Relaxed structures: GeSiO4

In GeSiO4, every Ge atom was replaced by Ti, Zr or Hf. Each began in the structure of GeSiO4, and the atoms and the lattice relaxed within its symmetry.

GeSiO4 (Cmmm), relaxed in vdW-DF3-opt1 (Quantum ESPRESSO):
{"group": "Cmmm", "cell": {"a": 6.052, "b": 6.107, "c": 2.781}, "sites": [["Ge", "2c", 0, 0.5, 0.5], ["O", "4g", 0.2021, 0.5, 0], ["O", "4j", 0, 0.1869, 0.5], ["Si", "2a", 0, 0, 0]]}

ZrSiO4 (Cmmm), unstable to distortion according to a learned potential, relaxed in r2SCAN (our DFT code):
{"group": "Cmmm", "cell": {"a": 6.354, "b": 6.556, "c": 2.965}, "sites": [["O", "4g", 0.2238, 0.5, 0], ["O", "4j", 0, 0.1772, 0.5], ["Si", "2a", 0, 0, 0], ["Zr", "2c", 0, 0.5, 0.5]]}

ZrSiO4 (Cmmm), unstable to distortion according to a learned potential, relaxed in LDA (Quantum ESPRESSO):
{"group": "Cmmm", "cell": {"a": 6.314, "b": 6.488, "c": 2.932}, "sites": [["O", "4g", 0.2237, 0.5, 0], ["O", "4j", 0, 0.1774, 0.5], ["Si", "2a", 0, 0, 0], ["Zr", "2c", 0, 0.5, 0.5]]}

ZrSiO4 (Cmmm), unstable to distortion according to a learned potential, relaxed in vdW-DF3-opt1 (Quantum ESPRESSO):
{"group": "Cmmm", "cell": {"a": 6.379, "b": 6.562, "c": 2.97}, "sites": [["O", "4g", 0.223, 0.5, 0], ["O", "4j", 0, 0.1777, 0.5], ["Si", "2a", 0, 0, 0], ["Zr", "2c", 0, 0.5, 0.5]]}

HfSiO4 (Cmmm), relaxed in r2SCAN (our DFT code):
{"group": "Cmmm", "cell": {"a": 6.325, "b": 6.517, "c": 2.951}, "sites": [["Hf", "2c", 0, 0.5, 0.5], ["O", "4g", 0.2223, 0.5, 0], ["O", "4j", 0, 0.1781, 0.5], ["Si", "2a", 0, 0, 0]]}

HfSiO4 (Cmmm), relaxed in LDA (Quantum ESPRESSO):
{"group": "Cmmm", "cell": {"a": 6.263, "b": 6.428, "c": 2.912}, "sites": [["Hf", "2c", 0, 0.5, 0.5], ["O", "4g", 0.2211, 0.5, 0], ["O", "4j", 0, 0.179, 0.5], ["Si", "2a", 0, 0, 0]]}

HfSiO4 (Cmmm), relaxed in vdW-DF3-opt1 (Quantum ESPRESSO):
{"group": "Cmmm", "cell": {"a": 6.334, "b": 6.512, "c": 2.956}, "sites": [["Hf", "2c", 0, 0.5, 0.5], ["O", "4g", 0.2208, 0.5, 0], ["O", "4j", 0, 0.1789, 0.5], ["Si", "2a", 0, 0, 0]]}

TiSiO4 (Cmmm), held on the lattice of GeSiO4, relaxed in r2SCAN (our DFT code):
{"group": "Cmmm", "cell": {"a": 6.045, "b": 6.111, "c": 2.77}, "sites": [["O", "4g", 0.2126, 0.5, 0], ["O", "4j", 0, 0.1849, 0.5], ["Si", "2a", 0, 0, 0], ["Ti", "2c", 0, 0.5, 0.5]]}

TiSiO4 (Cmmm), held on the lattice of GeSiO4, relaxed in LDA (Quantum ESPRESSO):
{"group": "Cmmm", "cell": {"a": 5.991, "b": 6.054, "c": 2.759}, "sites": [["O", "4g", 0.2123, 0.5, 0], ["O", "4j", 0, 0.1852, 0.5], ["Si", "2a", 0, 0, 0], ["Ti", "2c", 0, 0.5, 0.5]]}

TiSiO4 (Cmmm), held on the lattice of GeSiO4, relaxed in vdW-DF3-opt1 (Quantum ESPRESSO):
{"group": "Cmmm", "cell": {"a": 6.052, "b": 6.107, "c": 2.781}, "sites": [["O", "4g", 0.2118, 0.5, 0], ["O", "4j", 0, 0.1856, 0.5], ["Si", "2a", 0, 0, 0], ["Ti", "2c", 0, 0.5, 0.5]]}
